Relaxed structures: Mn2AlB2

In Mn2AlB2, one Mn atom in 10 was replaced by Fe, Co or Cu. All runs used one cell of 25 atoms, in which the atoms and the lattice relaxed.

Fe substituting for Mn in Mn2AlB2 (Cmmm), 1 in 10, spin-polarized, relaxed in PBEsol (Quantum ESPRESSO):
25
Lattice="2.872 0 5.6086 -1.436 5.4971 -2.8043 -5.744 0 2.8044" pbc="T T T"
Al -1.444 5.495 -2.797
B -2.87 2.263 0.001
B -1.435 3.246 -0.006
Al -4.3 5.495 -0.007
Al -1.442 5.496 -0.006
Mn -4.302 1.593 1.401
Mn -1.436 1.628 1.402
Mn -5.718 3.891 1.399
Mn -2.871 3.893 1.405
Mn -0.001 3.893 1.399
B -5.745 2.261 2.799
B -2.871 2.261 2.81
B -0.002 2.263 2.804
B -4.308 3.232 2.804
B -1.437 3.246 2.81
B 1.433 3.237 2.809
Al -4.308 5.496 2.804
Al -1.43 5.496 2.811
Mn -4.313 1.593 4.207
Mn -1.437 1.602 4.206
Mn 1.437 1.602 4.207
Mn -2.898 3.891 4.209
Fe 0 3.885 4.206
B -2.872 2.262 5.609
B -1.433 3.237 5.604

Co substituting for Mn in Mn2AlB2 (Cmmm), 1 in 10, spin-polarized, relaxed in PBEsol (Quantum ESPRESSO):
25
Lattice="2.8796 0 5.5808 -1.4398 5.5002 -2.7904 -5.7582 0 2.7899" pbc="T T T"
Al -1.443 5.498 -2.78
B -2.877 2.265 -0.015
B -1.436 3.246 -0.014
Al -4.316 5.498 -0.01
Mn -4.308 1.585 1.391
Mn -1.44 1.637 1.395
Mn -5.715 3.9 1.392
Mn -2.882 3.895 1.385
Mn 0.003 3.895 1.405
Al 0 -0.001 2.787
B -5.758 2.263 2.78
B -2.879 2.263 2.8
B -0.002 2.265 2.805
B -4.319 3.225 2.79
B -1.443 3.246 2.804
B 1.438 3.232 2.805
Al -4.319 5.498 2.79
Mn -4.329 1.585 4.189
Mn -1.444 1.59 4.183
Mn 1.445 1.59 4.188
Mn -2.922 3.9 4.188
Co 0 3.934 4.185
Al 0.001 -0.001 5.584
B -2.879 2.263 5.58
B -1.437 3.232 5.566

Cu substituting for Mn in Mn2AlB2 (Cmmm), 1 in 10, spin-polarized, relaxed in PBEsol (Quantum ESPRESSO):
25
Lattice="2.8888 0 5.6073 -1.4444 5.5165 -2.8036 -5.7738 0 2.8017" pbc="T T T"
B -2.885 2.271 0.001
B -1.433 3.249 0
Mn -4.319 1.579 1.399
Mn -1.443 1.647 1.401
Mn -5.718 3.894 1.403
Mn -2.893 3.884 1.387
Mn 0.007 3.884 1.415
Al -2.898 0.004 2.813
Al 0.018 0.007 2.817
B -5.774 2.265 2.792
B -2.886 2.265 2.813
B -0.002 2.271 2.801
B -4.33 3.22 2.802
B -1.453 3.249 2.802
Al -4.33 5.506 2.802
Mn -4.341 1.579 4.206
Mn -1.434 1.622 4.204
Mn 1.436 1.622 4.206
Mn -2.942 3.894 4.201
Cu 0.001 4.035 4.205
Al -0.016 0.007 5.593
B -2.886 2.263 5.606
B -4.325 3.229 5.605
B -1.447 3.229 5.607
Al -2.874 0.004 8.399
